Computed properties of Fe3Ni2 (Fmmm)

The starting structure is that of Fe (Im-3m), with 2/5 of the Fe replaced by Ni in one ordered arrangement.

PBE: plane-wave DFT, gave the structure

Computing times, on virtual CPUs of a shared Intel Xeon (Granite Rapids) server
Method | k-points | One run
PBE | 16×16×16 | 53 s on 16 CPUs
One run is the wall time to compute the 5-atom cell from scratch, at fixed geometry with those k-points, plus any analysis of its bands, orbitals and charges, which differs between methods.

The density of states is a broadened average over interpolated bands, and can be 20% or more from the value at the Fermi level itself. The spins were started parallel, and another order may lie lower.

The crystal is orthorhombic (Fmmm). Its primitive cell in POSCAR format:
Fe3Ni2
1.0
1.5586 1.9109 0
-1.5586 1.9109 0
1.5586 0 9.5828
Fe Ni
3 2
Direct
0.6033 0.3967 0.7935
0 0 0
0.3967 0.6033 0.2065
0.2014 0.7986 0.5973
0.7986 0.2014 0.4027

At 0 K, PBE finds no imaginary vibration at the zone centre.

Property | PBE
Formation energy (eV/atom) | 0.010
Spin moment per atom (μB) | 1.74
Volume per atom (Å³) | 11.42
Density of states at E_F (states/eV per atom) | 0.94
Highest phonon at Γ (cm⁻¹) | 299

It has no band gap in PBE, and the states at the Fermi level are mainly Fe d and Ni d. The machine-learned potential SevenNet-0 has no result, as it relaxes the parent to another structure. The force field MEAM has no result, as it relaxes the parent to another structure.

A sample of this composition has been made, with a cell that fits Fm-3m (quoted by Paradezhenko et al., 2021).